Relaxed structures: LaYO3

One point defect at a time was put into LaYO3: La vacancy; La interstitial; Li interstitial. The perfect cell has 30 atoms. Its lattice was held, and the atoms relaxed.

A neutral La vacancy in LaYO3 (P3m1), 30-atom cell, spin-polarized, relaxed in PBEsol (VASP):
{"group": "P31m", "cell": {"a": 6.546, "c": 11.823}, "sites": [["La", "1a", 0, 0, 0.1055], ["La", "2b", "1/3", "2/3", 0.1179], ["La", "2b", "1/3", "2/3", 0.6172], ["O", "1a", 0, 0, 0.3398], ["O", "1a", 0, 0, 0.8861], ["O", "2b", "1/3", "2/3", 0.323], ["O", "2b", "1/3", "2/3", 0.8306], ["O", "3c", 0, 0.3212, 0.182], ["O", "3c", 0, 0.3447, 0.6868], ["O", "3c", 0, 0.612, 0.484], ["O", "3c", 0, 0.6306, 0.999], ["Y", "3c", 0, 0.328, 0.3713], ["Y", "3c", 0, 0.3361, 0.8687]]}

A neutral La interstitial in LaYO3 (P3m1), 30-atom cell, spin-polarized, relaxed in PBEsol (VASP):
{"group": "P31m", "cell": {"a": 6.546, "c": 11.823}, "sites": [["La", "1a", 0, 0, 0.7498], ["La", "3c", 0, 0.3242, 0.1168], ["La", "3c", 0, 0.3594, 0.5915], ["O", "1a", 0, 0, 0.0186], ["O", "1a", 0, 0, 0.5159], ["O", "2b", "1/3", "2/3", 0.4776], ["O", "2b", "1/3", "2/3", 0.9977], ["O", "3c", 0, 0.311, 0.8513], ["O", "3c", 0, 0.3213, 0.3304], ["O", "3c", 0, 0.6579, 0.181], ["O", "3c", 0, 0.6605, 0.6874], ["Y", "3c", 0, 0.6255, 0.8848], ["Y", "3c", 0, 0.6576, 0.3646]]}

A neutral Li interstitial in LaYO3 (P3m1), 30-atom cell, spin-polarized, relaxed in PBEsol (VASP):
{"group": "P31m", "cell": {"a": 6.546, "c": 11.823}, "sites": [["La", "3c", 0, 0.325, 0.1151], ["La", "3c", 0, 0.3273, 0.6119], ["Li", "1a", 0, 0, 0.862], ["O", "1a", 0, 0, 0.0199], ["O", "1a", 0, 0, 0.4988], ["O", "2b", "1/3", "2/3", 0.4903], ["O", "2b", "1/3", "2/3", 0.981], ["O", "3c", 0, 0.2828, 0.8333], ["O", "3c", 0, 0.3274, 0.328], ["O", "3c", 0, 0.6565, 0.6777], ["O", "3c", 0, 0.6606, 0.1803], ["Y", "3c", 0, 0.6126, 0.8645], ["Y", "3c", 0, 0.6609, 0.3672]]}
